Relaxed structures: ScPtNiGa

Films of ScPtNiGa with (11-20) faces were cut to different thicknesses. Each has the bulk's composition, and bare surfaces. The in-plane lattice was held at the bulk's, and all atoms relaxed.

ScPtNiGa (P-6m2), relaxed in PBEsol:
{"group": "P-6m2", "cell": {"a": 4.149, "c": 8.303}, "sites": [["Ga", "2i", "2/3", "1/3", 0.2699], ["Ni", "2g", 0, 0, 0.3415], ["Pt", "2h", "1/3", "2/3", 0.1694], ["Sc", "1a", 0, 0, 0], ["Sc", "1d", "1/3", "2/3", 0.5]]}

The (11-20) surface of ScPtNiGa (P-6m2), 4.1 Å film, relaxed in r2SCAN:
16
Lattice="8.3851 0 0 0 7.2114 0 0 0 15.0746" pbc="T T F"
Pt 1.406 1.259 6.463
Pt 6.98 1.259 6.463
Ga 2.204 5.961 6.49
Ga 6.181 5.961 6.49
Sc 4.193 1.222 6.636
Ni 2.923 3.585 6.622
Ni 5.462 3.585 6.622
Sc 0 3.609 6.724
Sc 0 0.004 8.351
Sc 4.193 4.828 8.439
Ni 2.923 7.19 8.453
Ni 5.462 7.19 8.453
Ga 2.204 2.356 8.584
Ga 6.181 2.356 8.584
Pt 1.406 4.865 8.612
Pt 6.98 4.865 8.612

The (11-20) surface of ScPtNiGa (P-6m2), 4.1 Å film, relaxed in PBEsol:
16
Lattice="8.3026 0 0 0 7.1865 0 0 0 15.0746" pbc="T T F"
Pt 1.389 1.252 6.468
Pt 6.913 1.252 6.468
Ga 2.189 5.943 6.477
Ga 6.113 5.943 6.477
Sc 4.151 1.223 6.634
Ni 2.891 3.57 6.624
Ni 5.412 3.57 6.624
Sc 0 3.597 6.726
Sc 0 0.004 8.349
Sc 4.151 4.816 8.441
Ni 2.891 7.164 8.45
Ni 5.412 7.164 8.45
Ga 2.189 2.349 8.598
Ga 6.113 2.349 8.598
Pt 1.389 4.845 8.607
Pt 6.913 4.845 8.607

The (11-20) surface of ScPtNiGa (P-6m2), 6.2 Å film, relaxed in r2SCAN:
24
Lattice="8.3851 0 0 0 7.2114 0 0 0 17.1491" pbc="T T F"
Ga 2.233 5.985 6.493
Ga 6.153 5.985 6.493
Pt 1.402 1.189 6.555
Sc 4.193 1.248 6.631
Pt 6.983 1.189 6.555
Sc 0 3.559 6.58
Ni 2.939 3.637 6.614
Ni 5.446 3.637 6.614
Sc 0 0.023 8.575
Ga 2.247 2.407 8.575
Ga 6.138 2.407 8.575
Pt 1.386 4.827 8.575
Sc 4.193 4.808 8.575
Pt 6.999 4.827 8.575
Ni 2.903 7.189 8.575
Ni 5.482 7.189 8.575
Sc 4.193 1.248 10.518
Ni 2.939 3.637 10.535
Ni 5.446 3.637 10.535
Pt 1.402 1.189 10.594
Pt 6.983 1.189 10.594
Sc 0 3.559 10.569
Ga 2.233 5.985 10.656
Ga 6.153 5.985 10.656

The (11-20) surface of ScPtNiGa (P-6m2), 6.2 Å film, relaxed in PBEsol:
24
Lattice="8.3026 0 0 0 7.1865 0 0 0 17.1491" pbc="T T F"
Ga 2.238 5.968 6.491
Ga 6.065 5.968 6.491
Pt 1.384 1.183 6.556
Pt 6.919 1.183 6.556
Sc 4.151 1.254 6.623
Sc 0 3.546 6.589
Ni 2.901 3.617 6.617
Ni 5.401 3.617 6.617
Sc 0 0.025 8.575
Ga 2.223 2.394 8.575
Ga 6.08 2.394 8.575
Pt 1.371 4.814 8.575
Sc 4.151 4.784 8.575
Pt 6.932 4.814 8.575
Ni 2.878 7.17 8.575
Ni 5.424 7.17 8.575
Sc 4.151 1.254 10.526
Ni 2.901 3.617 10.532
Ni 5.401 3.617 10.532
Pt 1.384 1.183 10.594
Pt 6.919 1.183 10.594
Sc 0 3.546 10.561
Ga 2.238 5.968 10.658
Ga 6.065 5.968 10.658

The (11-20) surface of ScPtNiGa (P-6m2), 8.3 Å film, relaxed in r2SCAN:
32
Lattice="8.3851 0 0 0 7.2114 0 0 0 19.2237" pbc="T T F"
Pt 1.398 1.167 6.516
Pt 6.987 1.167 6.516
Ga 2.298 5.983 6.483
Ga 6.087 5.983 6.483
Sc 4.193 1.229 6.617
Sc 0 3.561 6.598
Ni 2.958 3.647 6.633
Ni 5.427 3.647 6.633
Sc 0 0.011 8.524
Ni 2.889 0 8.57
Ni 5.496 0 8.57
Ga 2.215 2.402 8.562
Ga 6.17 2.402 8.562
Pt 1.4 4.823 8.576
Sc 4.193 4.827 8.596
Pt 6.985 4.823 8.576
Pt 1.4 1.217 10.648
Sc 4.193 1.221 10.628
Pt 6.985 1.217 10.648
Sc 0 3.617 10.7
Ni 2.889 3.606 10.653
Ni 5.496 3.606 10.653
Ga 2.215 6.008 10.662
Ga 6.17 6.008 10.662
Ni 2.958 0.042 12.591
Ni 5.427 0.042 12.591
Sc 4.193 4.834 12.607
Sc 0 7.167 12.626
Ga 2.298 2.378 12.741
Ga 6.087 2.378 12.741
Pt 1.398 4.772 12.707
Pt 6.987 4.772 12.707

The (11-20) surface of ScPtNiGa (P-6m2), 8.3 Å film, relaxed in PBEsol:
32
Lattice="8.3026 0 0 0 7.1865 0 0 0 19.2237" pbc="T T F"
Pt 1.383 1.163 6.528
Pt 6.92 1.163 6.528
Ga 2.305 5.967 6.48
Ga 5.997 5.967 6.48
Sc 4.151 1.238 6.621
Sc 0 3.539 6.603
Ni 2.918 3.624 6.64
Ni 5.384 3.624 6.64
Sc 0 0.017 8.537
Ni 2.862 0.001 8.574
Ni 5.441 0.001 8.574
Ga 2.196 2.393 8.574
Ga 6.107 2.393 8.574
Pt 1.384 4.81 8.567
Sc 4.151 4.803 8.598
Pt 6.918 4.81 8.567
Sc 4.151 1.21 10.625
Ni 2.862 3.594 10.649
Ni 5.441 3.594 10.649
Ga 2.196 5.986 10.65
Ga 6.107 5.986 10.65
Pt 1.384 1.217 10.656
Pt 6.918 1.217 10.656
Sc 0 3.611 10.686
Ni 2.918 0.031 12.583
Ni 5.384 0.031 12.583
Sc 4.151 4.831 12.603
Sc 0 7.133 12.621
Ga 2.305 2.374 12.744
Ga 5.997 2.374 12.744
Pt 1.383 4.756 12.696
Pt 6.92 4.756 12.696

The (11-20) surface of ScPtNiGa (P-6m2), 10.4 Å film, relaxed in r2SCAN:
40
Lattice="8.3851 0 0 0 7.2114 0 0 0 21.2982" pbc="T T F"
Pt 1.404 1.167 6.525
Pt 6.981 1.167 6.525
Ga 2.314 5.988 6.489
Ga 6.072 5.988 6.489
Sc 4.193 1.231 6.63
Sc 0 3.545 6.609
Ni 2.966 3.646 6.638
Ni 5.42 3.646 6.638
Sc 0 0.02 8.549
Ni 2.886 0 8.584
Ni 5.5 0 8.584
Ga 2.231 2.4 8.565
Ga 6.154 2.4 8.565
Pt 1.407 4.818 8.55
Sc 4.193 4.813 8.634
Pt 6.978 4.818 8.55
Pt 1.432 1.21 10.649
Sc 4.193 1.233 10.649
Pt 6.953 1.21 10.649
Sc 0 3.594 10.649
Ni 2.847 3.614 10.649
Ni 5.538 3.614 10.649
Ga 2.18 6.011 10.649
Ga 6.205 6.011 10.649
Sc 0 0.02 12.749
Ni 2.886 0 12.715
Ni 5.5 0 12.715
Ga 2.231 2.4 12.733
Ga 6.154 2.4 12.733
Pt 1.407 4.818 12.748
Sc 4.193 4.813 12.665
Pt 6.978 4.818 12.748
Sc 4.193 1.231 14.668
Sc 0 3.545 14.689
Ni 2.966 3.646 14.66
Ni 5.42 3.646 14.66
Pt 1.404 1.167 14.774
Pt 6.981 1.167 14.774
Ga 2.314 5.988 14.809
Ga 6.072 5.988 14.809

The (11-20) surface of ScPtNiGa (P-6m2), 10.4 Å film, relaxed in PBEsol:
40
Lattice="8.3026 0 0 0 7.1865 0 0 0 21.2982" pbc="T T F"
Pt 1.388 1.167 6.536
Pt 6.915 1.167 6.536
Ga 2.312 5.971 6.494
Ga 5.991 5.971 6.494
Sc 4.151 1.239 6.635
Sc 0 3.531 6.62
Ni 2.924 3.623 6.645
Ni 5.378 3.623 6.645
Sc 0 0.021 8.551
Ni 2.859 0.001 8.59
Ni 5.443 0.001 8.59
Ga 2.214 2.391 8.578
Ga 6.089 2.391 8.578
Pt 1.39 4.803 8.556
Sc 4.151 4.791 8.63
Pt 6.912 4.803 8.556
Pt 1.41 1.202 10.649
Sc 4.151 1.222 10.649
Pt 6.893 1.202 10.649
Sc 0 3.586 10.649
Ni 2.823 3.602 10.649
Ni 5.479 3.602 10.649
Ga 2.174 5.99 10.649
Ga 6.128 5.99 10.649
Sc 0 0.021 12.748
Ni 2.859 0.001 12.708
Ni 5.443 0.001 12.708
Ga 2.214 2.391 12.72
Ga 6.089 2.391 12.72
Pt 1.39 4.803 12.742
Sc 4.151 4.791 12.668
Pt 6.912 4.803 12.742
Sc 4.151 1.239 14.663
Sc 0 3.531 14.678
Ni 2.924 3.623 14.653
Ni 5.378 3.623 14.653
Pt 1.388 1.167 14.763
Pt 6.915 1.167 14.763
Ga 2.312 5.971 14.804
Ga 5.991 5.971 14.804
